Relaxed structures: WN

A uniaxial stress strained WN along [1-100]. Positive strain is tensile. The atoms and the rest of the lattice relaxed, so that the only stress is the imposed one.

WN (P-6m2), +1.2% uniaxial strain along [1-100], relaxed in PBE (VASP):
{"group": "Amm2", "cell": {"a": 2.903, "b": 2.862, "c": 5.026}, "sites": [["N", "2a", 0, 0, 0.3331], ["W", "2b", 0.5, 0, 0.0002]]}

WN (P-6m2), +2.4% uniaxial strain along [1-100], relaxed in PBE (VASP):
{"group": "Amm2", "cell": {"a": 2.89, "b": 2.859, "c": 5.085}, "sites": [["N", "2a", 0, 0, 0.333], ["W", "2b", 0.5, 0, 0.0004]]}

WN (P-6m2), +3.6% uniaxial strain along [1-100], relaxed in PBE (VASP):
{"group": "Amm2", "cell": {"a": 2.879, "b": 2.854, "c": 5.145}, "sites": [["N", "2a", 0, 0, 0.333], ["W", "2b", 0.5, 0, 0.0004]]}

WN (P-6m2), +3.6% uniaxial strain along [1-100], other dimensions held, relaxed in PBE (VASP):
{"group": "Amm2", "cell": {"a": 2.914, "b": 2.867, "c": 5.145}, "sites": [["N", "2a", 0, 0, 0.3331], ["W", "2b", 0.5, 0, 0.0002]]}
